Relaxed structures: TiVInC

In TiVInC, every V atom was replaced by Mo, Ta or W. Each began in the structure of TiVInC, and the atoms and the lattice relaxed within its symmetry.

TiVInC (P-6m2), relaxed in PBEsol (our DFT code):
{"group": "P-6m2", "cell": {"a": 3.054, "c": 13.674}, "sites": [["C", "2i", "2/3", "1/3", 0.2425], ["In", "1a", 0, 0, 0], ["In", "1d", "1/3", "2/3", 0.5], ["Ti", "2g", 0, 0, 0.3237], ["V", "2h", "1/3", "2/3", 0.168]]}

TiVInC (P-6m2), relaxed in vdW-DF3-opt2 (Quantum ESPRESSO):
{"group": "P-6m2", "cell": {"a": 3.075, "c": 13.694}, "sites": [["C", "2i", "2/3", "1/3", 0.2425], ["In", "1a", 0, 0, 0], ["In", "1d", "1/3", "2/3", 0.5], ["Ti", "2g", 0, 0, 0.3238], ["V", "2h", "1/3", "2/3", 0.168]]}

TiVInC (P-6m2), relaxed in BLYP (VASP):
{"group": "P-6m2", "cell": {"a": 3.156, "c": 13.943}, "sites": [["C", "2i", "2/3", "1/3", 0.2426], ["In", "1a", 0, 0, 0], ["In", "1d", "1/3", "2/3", 0.5], ["Ti", "2g", 0, 0, 0.3215], ["V", "2h", "1/3", "2/3", 0.1703]]}

TiVInC (P-6m2), relaxed in r2SCAN+SOC (our DFT code):
{"group": "P-6m2", "cell": {"a": 3.079, "c": 13.757}, "sites": [["C", "2i", "2/3", "1/3", 0.2424], ["In", "1a", 0, 0, 0], ["In", "1d", "1/3", "2/3", 0.5], ["Ti", "2g", 0, 0, 0.3234], ["V", "2h", "1/3", "2/3", 0.1684]]}

TiVInC (P-6m2), relaxed in HSE06 (our DFT code):
{"group": "P-6m2", "cell": {"a": 3.076, "c": 13.662}, "sites": [["C", "2i", "2/3", "1/3", 0.2419], ["In", "1a", 0, 0, 0], ["In", "1d", "1/3", "2/3", 0.5], ["Ti", "2g", 0, 0, 0.3212], ["V", "2h", "1/3", "2/3", 0.1697]]}

TiVInC (P-6m2), relaxed in LDA (SIESTA):
{"group": "P-6m2", "cell": {"a": 3.031, "c": 13.61}, "sites": [["C", "2i", "2/3", "1/3", 0.2428], ["In", "1a", 0, 0, 0], ["In", "1d", "1/3", "2/3", 0.5], ["Ti", "2g", 0, 0, 0.3245], ["V", "2h", "1/3", "2/3", 0.1674]]}

TiMoInC (P-6m2), relaxed in PBEsol (our DFT code):
{"group": "P-6m2", "cell": {"a": 3.082, "c": 13.941}, "sites": [["C", "2i", "2/3", "1/3", 0.2507], ["In", "1a", 0, 0, 0], ["In", "1d", "1/3", "2/3", 0.5], ["Mo", "2h", "1/3", "2/3", 0.1685], ["Ti", "2g", 0, 0, 0.3289]]}

TiMoInC (P-6m2), relaxed in BLYP (VASP):
{"group": "P-6m2", "cell": {"a": 3.177, "c": 14.239}, "sites": [["C", "2i", "2/3", "1/3", 0.251], ["In", "1a", 0, 0, 0], ["In", "1d", "1/3", "2/3", 0.5], ["Mo", "2h", "1/3", "2/3", 0.1698], ["Ti", "2g", 0, 0, 0.3273]]}

TiMoInC (P-6m2), relaxed in r2SCAN+SOC (our DFT code):
{"group": "P-6m2", "cell": {"a": 3.104, "c": 14.038}, "sites": [["C", "2i", "2/3", "1/3", 0.2508], ["In", "1a", 0, 0, 0], ["In", "1d", "1/3", "2/3", 0.5], ["Mo", "2h", "1/3", "2/3", 0.1684], ["Ti", "2g", 0, 0, 0.3285]]}

TiMoInC (P-6m2), relaxed in HSE06 (our DFT code):
{"group": "P-6m2", "cell": {"a": 3.088, "c": 13.995}, "sites": [["C", "2i", "2/3", "1/3", 0.2509], ["In", "1a", 0, 0, 0], ["In", "1d", "1/3", "2/3", 0.5], ["Mo", "2h", "1/3", "2/3", 0.1689], ["Ti", "2g", 0, 0, 0.3276]]}

TiTaInC (P-6m2), relaxed in PBEsol (our DFT code):
{"group": "P-6m2", "cell": {"a": 3.1, "c": 14.29}, "sites": [["C", "2i", "2/3", "1/3", 0.2559], ["In", "1a", 0, 0, 0], ["In", "1d", "1/3", "2/3", 0.5], ["Ta", "2h", "1/3", "2/3", 0.1689], ["Ti", "2g", 0, 0, 0.333]]}

TiTaInC (P-6m2), relaxed in BLYP (VASP):
{"group": "P-6m2", "cell": {"a": 3.184, "c": 14.607}, "sites": [["C", "2i", "2/3", "1/3", 0.2556], ["In", "1a", 0, 0, 0], ["In", "1d", "1/3", "2/3", 0.5], ["Ta", "2h", "1/3", "2/3", 0.1697], ["Ti", "2g", 0, 0, 0.3319]]}

TiTaInC (P-6m2), relaxed in r2SCAN+SOC (our DFT code):
{"group": "P-6m2", "cell": {"a": 3.118, "c": 14.387}, "sites": [["C", "2i", "2/3", "1/3", 0.2557], ["In", "1a", 0, 0, 0], ["In", "1d", "1/3", "2/3", 0.5], ["Ta", "2h", "1/3", "2/3", 0.1686], ["Ti", "2g", 0, 0, 0.3326]]}

TiTaInC (P-6m2), relaxed in HSE06 (our DFT code):
{"group": "P-6m2", "cell": {"a": 3.103, "c": 14.403}, "sites": [["C", "2i", "2/3", "1/3", 0.2568], ["In", "1a", 0, 0, 0], ["In", "1d", "1/3", "2/3", 0.5], ["Ta", "2h", "1/3", "2/3", 0.1691], ["Ti", "2g", 0, 0, 0.3327]]}

TiWInC (P-6m2), relaxed in PBEsol (our DFT code):
{"group": "P-6m2", "cell": {"a": 3.075, "c": 13.991}, "sites": [["C", "2i", "2/3", "1/3", 0.2512], ["In", "1a", 0, 0, 0], ["In", "1d", "1/3", "2/3", 0.5], ["Ti", "2g", 0, 0, 0.3296], ["W", "2h", "1/3", "2/3", 0.1683]]}

TiWInC (P-6m2), relaxed in vdW-DF3-opt2 (Quantum ESPRESSO):
{"group": "P-6m2", "cell": {"a": 3.093, "c": 14.023}, "sites": [["C", "2i", "2/3", "1/3", 0.2517], ["In", "1a", 0, 0, 0], ["In", "1d", "1/3", "2/3", 0.5], ["Ti", "2g", 0, 0, 0.33], ["W", "2h", "1/3", "2/3", 0.1682]]}

TiWInC (P-6m2), relaxed in BLYP (VASP):
{"group": "P-6m2", "cell": {"a": 3.169, "c": 14.269}, "sites": [["C", "2i", "2/3", "1/3", 0.251], ["In", "1a", 0, 0, 0], ["In", "1d", "1/3", "2/3", 0.5], ["Ti", "2g", 0, 0, 0.328], ["W", "2h", "1/3", "2/3", 0.1693]]}

TiWInC (P-6m2), relaxed in r2SCAN+SOC (our DFT code):
{"group": "P-6m2", "cell": {"a": 3.093, "c": 14.081}, "sites": [["C", "2i", "2/3", "1/3", 0.2509], ["In", "1a", 0, 0, 0], ["In", "1d", "1/3", "2/3", 0.5], ["Ti", "2g", 0, 0, 0.329], ["W", "2h", "1/3", "2/3", 0.1681]]}

TiWInC (P-6m2), relaxed in HSE06 (our DFT code):
{"group": "P-6m2", "cell": {"a": 3.084, "c": 14.041}, "sites": [["C", "2i", "2/3", "1/3", 0.2515], ["In", "1a", 0, 0, 0], ["In", "1d", "1/3", "2/3", 0.5], ["Ti", "2g", 0, 0, 0.3283], ["W", "2h", "1/3", "2/3", 0.1688]]}

TiWInC (P-6m2), relaxed in LDA (SIESTA):
{"group": "P-6m2", "cell": {"a": 3.057, "c": 13.93}, "sites": [["C", "2i", "2/3", "1/3", 0.2519], ["In", "1a", 0, 0, 0], ["In", "1d", "1/3", "2/3", 0.5], ["Ti", "2g", 0, 0, 0.3304], ["W", "2h", "1/3", "2/3", 0.1685]]}

TiTaInC (P-6m2), held on the lattice of TiVInC, relaxed in r2SCAN (our DFT code):
{"group": "P-6m2", "cell": {"a": 3.08, "c": 13.758}, "sites": [["C", "2i", "2/3", "1/3", 0.2575], ["In", "1a", 0, 0, 0], ["In", "1d", "1/3", "2/3", 0.5], ["Ta", "2h", "1/3", "2/3", 0.1678], ["Ti", "2g", 0, 0, 0.3361]]}

TiTaInC (P-6m2), held on the lattice of TiVInC, relaxed in PBEsol (our DFT code):
{"group": "P-6m2", "cell": {"a": 3.054, "c": 13.674}, "sites": [["C", "2i", "2/3", "1/3", 0.2578], ["In", "1a", 0, 0, 0], ["In", "1d", "1/3", "2/3", 0.5], ["Ta", "2h", "1/3", "2/3", 0.1681], ["Ti", "2g", 0, 0, 0.3365]]}

TiTaInC (P-6m2), held on the lattice of TiVInC, relaxed in BLYP (VASP):
{"group": "P-6m2", "cell": {"a": 3.156, "c": 13.943}, "sites": [["C", "2i", "2/3", "1/3", 0.2572], ["In", "1a", 0, 0, 0], ["In", "1d", "1/3", "2/3", 0.5], ["Ta", "2h", "1/3", "2/3", 0.1688], ["Ti", "2g", 0, 0, 0.3353]]}

TiTaInC (P-6m2), held on the lattice of TiVInC, relaxed in r2SCAN+SOC (our DFT code):
{"group": "P-6m2", "cell": {"a": 3.079, "c": 13.757}, "sites": [["C", "2i", "2/3", "1/3", 0.2574], ["In", "1a", 0, 0, 0], ["In", "1d", "1/3", "2/3", 0.5], ["Ta", "2h", "1/3", "2/3", 0.1678], ["Ti", "2g", 0, 0, 0.336]]}

TiTaInC (P-6m2), held on the lattice of TiVInC, relaxed in HSE06 (our DFT code):
{"group": "P-6m2", "cell": {"a": 3.075, "c": 13.666}, "sites": [["C", "2i", "2/3", "1/3", 0.2584], ["In", "1a", 0, 0, 0], ["In", "1d", "1/3", "2/3", 0.5], ["Ta", "2h", "1/3", "2/3", 0.1682], ["Ti", "2g", 0, 0, 0.3362]]}
